Relaxed structures: Y2RuAgC

In Y2RuAgC, one Y atom in 12 was replaced by Zr, La or Ta. All runs used one cell of 30 atoms, in which the atoms and the lattice relaxed.

Y2RuAgC (P4/mmm), relaxed in HSE03:
{"group": "P4/mmm", "cell": {"a": 4.989, "c": 3.86}, "sites": [["Ag", "1c", 0.5, 0.5, 0], ["C", "1b", 0, 0, 0.5], ["Ru", "1a", 0, 0, 0], ["Y", "2e", 0, 0.5, 0.5]]}

Zr substituting for Y in Y2RuAgC (P4/mmm), 1 in 12, relaxed in r2SCAN:
{"group": "Fmmm", "cell": {"a": 9.872, "b": 9.958, "c": 23.237}, "sites": [["Ag", "8c", 0, 0.25, 0.25], ["Ag", "16m", 0, 0.235, 0.4188], ["C", "8g", 0.2408, 0, 0.5], ["C", "16n", 0.25, 0, 0.3335], ["Ru", "8d", 0.25, 0, 0.25], ["Ru", "16n", 0.2394, 0, 0.4169], ["Y", "4a", 0, 0, 0], ["Y", "8e", 0.25, 0.25, 0], ["Y", "8i", 0, 0, 0.1638], ["Y", "8i", 0, 0, 0.3304], ["Y", "16j", 0.25, 0.25, 0.1663], ["Zr", "4b", 0, 0, 0.5]]}

Zr substituting for Y in Y2RuAgC (P4/mmm), 1 in 12, relaxed in PBEsol:
{"group": "Fmmm", "cell": {"a": 9.751, "b": 9.834, "c": 23.141}, "sites": [["Ag", "8c", 0, 0.25, 0.25], ["Ag", "16m", 0, 0.234, 0.4187], ["C", "8g", 0.2408, 0, 0.5], ["C", "16n", 0.2499, 0, 0.1665], ["Ru", "8d", 0.25, 0, 0.25], ["Ru", "16n", 0.2392, 0, 0.4168], ["Y", "4a", 0, 0, 0], ["Y", "8e", 0.25, 0.25, 0], ["Y", "8i", 0, 0, 0.1635], ["Y", "8i", 0, 0, 0.3299], ["Y", "16j", 0.25, 0.25, 0.1663], ["Zr", "4b", 0, 0, 0.5]]}

Zr substituting for Y in Y2RuAgC (P4/mmm), 1 in 12, relaxed in HSE06:
{"group": "Fmmm", "cell": {"a": 9.867, "b": 9.953, "c": 23.141}, "sites": [["Ag", "8c", 0, 0.25, 0.25], ["Ag", "16m", 0, 0.2348, 0.4188], ["C", "8g", 0.2405, 0, 0.5], ["C", "16n", 0.2497, 0, 0.3336], ["Ru", "8d", 0.25, 0, 0.25], ["Ru", "16n", 0.2393, 0, 0.4169], ["Y", "4a", 0, 0, 0], ["Y", "8e", 0.25, 0.25, 0], ["Y", "8i", 0, 0, 0.164], ["Y", "8i", 0, 0, 0.3304], ["Y", "16j", 0.25, 0.25, 0.1663], ["Zr", "4b", 0, 0, 0.5]]}

Zr substituting for Y in Y2RuAgC (P4/mmm), 1 in 12, relaxed in HSE03:
{"group": "Fmmm", "cell": {"a": 9.87, "b": 9.957, "c": 23.156}, "sites": [["Ag", "8c", 0, 0.25, 0.25], ["Ag", "16m", 0, 0.2351, 0.4188], ["C", "8g", 0.2404, 0, 0.5], ["C", "16n", 0.2497, 0, 0.3335], ["Ru", "8d", 0.25, 0, 0.25], ["Ru", "16n", 0.2393, 0, 0.4169], ["Y", "4a", 0, 0, 0], ["Y", "8e", 0.25, 0.25, 0], ["Y", "8i", 0, 0, 0.164], ["Y", "8i", 0, 0, 0.3304], ["Y", "16j", 0.25, 0.25, 0.1663], ["Zr", "4b", 0, 0, 0.5]]}

La substituting for Y in Y2RuAgC (P4/mmm), 1 in 12, relaxed in r2SCAN:
{"group": "Fmmm", "cell": {"a": 10.006, "b": 10.08, "c": 23.247}, "sites": [["Ag", "8d", 0.25, 0, 0.25], ["Ag", "16n", 0.2386, 0, 0.4141], ["C", "8h", 0, 0.2417, 0.5], ["C", "16m", 0, 0.2499, 0.3334], ["La", "4a", 0, 0, 0], ["Ru", "8c", 0, 0.25, 0.25], ["Ru", "16m", 0, 0.2431, 0.4164], ["Y", "4b", 0, 0, 0.5], ["Y", "8e", 0.25, 0.25, 0], ["Y", "8i", 0, 0, 0.1666], ["Y", "8i", 0, 0, 0.331], ["Y", "16j", 0.25, 0.25, 0.1669]]}

La substituting for Y in Y2RuAgC (P4/mmm), 1 in 12, relaxed in PBEsol:
{"group": "Fmmm", "cell": {"a": 9.88, "b": 9.949, "c": 23.147}, "sites": [["Ag", "8d", 0.25, 0, 0.25], ["Ag", "16n", 0.2382, 0, 0.4142], ["C", "8h", 0, 0.2419, 0.5], ["C", "16m", 0, 0.25, 0.3334], ["La", "4a", 0, 0, 0], ["Ru", "8c", 0, 0.25, 0.25], ["Ru", "16m", 0, 0.2429, 0.4164], ["Y", "4b", 0, 0, 0.5], ["Y", "8e", 0.25, 0.25, 0], ["Y", "8i", 0, 0, 0.1663], ["Y", "8i", 0, 0, 0.3308], ["Y", "16j", 0.25, 0.25, 0.167]]}

La substituting for Y in Y2RuAgC (P4/mmm), 1 in 12, relaxed in HSE06:
{"group": "Fmmm", "cell": {"a": 10.005, "b": 10.076, "c": 23.154}, "sites": [["Ag", "8d", 0.25, 0, 0.25], ["Ag", "16n", 0.2388, 0, 0.4142], ["C", "8h", 0, 0.2418, 0.5], ["C", "16m", 0, 0.2497, 0.3334], ["La", "4a", 0, 0, 0], ["Ru", "8c", 0, 0.25, 0.25], ["Ru", "16m", 0, 0.2432, 0.4164], ["Y", "4b", 0, 0, 0.5], ["Y", "8e", 0.25, 0.25, 0], ["Y", "8i", 0, 0, 0.1665], ["Y", "8i", 0, 0, 0.331], ["Y", "16j", 0.25, 0.25, 0.1669]]}

La substituting for Y in Y2RuAgC (P4/mmm), 1 in 12, relaxed in HSE03:
{"group": "Fmmm", "cell": {"a": 10.008, "b": 10.08, "c": 23.17}, "sites": [["Ag", "8d", 0.25, 0, 0.25], ["Ag", "16n", 0.2389, 0, 0.4142], ["C", "8h", 0, 0.2418, 0.5], ["C", "16m", 0, 0.2497, 0.3334], ["La", "4a", 0, 0, 0], ["Ru", "8c", 0, 0.25, 0.25], ["Ru", "16m", 0, 0.2432, 0.4164], ["Y", "4b", 0, 0, 0.5], ["Y", "8e", 0.25, 0.25, 0], ["Y", "8i", 0, 0, 0.1665], ["Y", "8i", 0, 0, 0.331], ["Y", "16j", 0.25, 0.25, 0.1669]]}

Ta substituting for Y in Y2RuAgC (P4/mmm), 1 in 12, relaxed in r2SCAN:
{"group": "Fmmm", "cell": {"a": 9.787, "b": 9.947, "c": 23.228}, "sites": [["Ag", "8c", 0, 0.25, 0.25], ["Ag", "16m", 0, 0.2221, 0.4201], ["C", "8g", 0.232, 0, 0.5], ["C", "16n", 0.2498, 0, 0.3338], ["Ru", "8d", 0.25, 0, 0.25], ["Ru", "16n", 0.2306, 0, 0.4169], ["Ta", "4b", 0, 0, 0.5], ["Y", "4a", 0, 0, 0], ["Y", "8e", 0.25, 0.25, 0], ["Y", "8i", 0, 0, 0.1616], ["Y", "8i", 0, 0, 0.3265], ["Y", "16j", 0.25, 0.25, 0.1656]]}

Ta substituting for Y in Y2RuAgC (P4/mmm), 1 in 12, relaxed in PBEsol:
{"group": "Fmmm", "cell": {"a": 9.67, "b": 9.822, "c": 23.14}, "sites": [["Ag", "8c", 0, 0.25, 0.25], ["Ag", "16m", 0, 0.2221, 0.4199], ["C", "8g", 0.2324, 0, 0.5], ["C", "16n", 0.2499, 0, 0.1663], ["Ru", "8d", 0.25, 0, 0.25], ["Ru", "16n", 0.2308, 0, 0.4169], ["Ta", "4b", 0, 0, 0.5], ["Y", "4a", 0, 0, 0], ["Y", "8e", 0.25, 0.25, 0], ["Y", "8i", 0, 0, 0.1612], ["Y", "8i", 0, 0, 0.3264], ["Y", "16j", 0.25, 0.25, 0.1656]]}

Ta substituting for Y in Y2RuAgC (P4/mmm), 1 in 12, relaxed in HSE06:
{"group": "Fmmm", "cell": {"a": 9.784, "b": 9.94, "c": 23.132}, "sites": [["Ag", "8c", 0, 0.25, 0.25], ["Ag", "16m", 0, 0.2226, 0.42], ["C", "8g", 0.2323, 0, 0.5], ["C", "16n", 0.2493, 0, 0.3339], ["Ru", "8d", 0.25, 0, 0.25], ["Ru", "16n", 0.2307, 0, 0.417], ["Ta", "4b", 0, 0, 0.5], ["Y", "4a", 0, 0, 0], ["Y", "8e", 0.25, 0.25, 0], ["Y", "8i", 0, 0, 0.1621], ["Y", "8i", 0, 0, 0.3268], ["Y", "16j", 0.25, 0.25, 0.1655]]}

Ta substituting for Y in Y2RuAgC (P4/mmm), 1 in 12, relaxed in HSE03:
{"group": "Fmmm", "cell": {"a": 9.789, "b": 9.944, "c": 23.145}, "sites": [["Ag", "8c", 0, 0.25, 0.25], ["Ag", "16m", 0, 0.223, 0.42], ["C", "8g", 0.232, 0, 0.5], ["C", "16n", 0.2494, 0, 0.3339], ["Ru", "8d", 0.25, 0, 0.25], ["Ru", "16n", 0.2307, 0, 0.417], ["Ta", "4b", 0, 0, 0.5], ["Y", "4a", 0, 0, 0], ["Y", "8e", 0.25, 0.25, 0], ["Y", "8i", 0, 0, 0.162], ["Y", "8i", 0, 0, 0.3269], ["Y", "16j", 0.25, 0.25, 0.1656]]}
